Relaxed structures: PbSiCSn

In PbSiCSn, every Pb atom was replaced by V, Zr or Ta. Each began in the structure of PbSiCSn, and the atoms and the lattice relaxed within its symmetry.

VSiCSn (R3m), spin-polarized, unstable to distortion according to a learned potential, relaxed in rev-vdW-DF2 (VASP):
{"group": "R3m", "cell": {"a": 3.077, "c": 22.801}, "sites": [["C", "3a", 0, 0, 0.0034], ["Si", "3a", 0, 0, 0.3648], ["Sn", "3a", 0, 0, 0.9058], ["V", "3a", 0, 0, 0.476]]}

ZrSiCSn (R3m), held on the lattice of PbSiCSn, relaxed in rev-vdW-DF2 (VASP):
{"group": "R3m", "cell": {"a": 3.199, "c": 27.031}, "sites": [["C", "3a", 0, 0, 0.9428], ["Si", "3a", 0, 0, 0.6439], ["Sn", "3a", 0, 0, 0.1159], ["Zr", "3a", 0, 0, 0.5474]]}
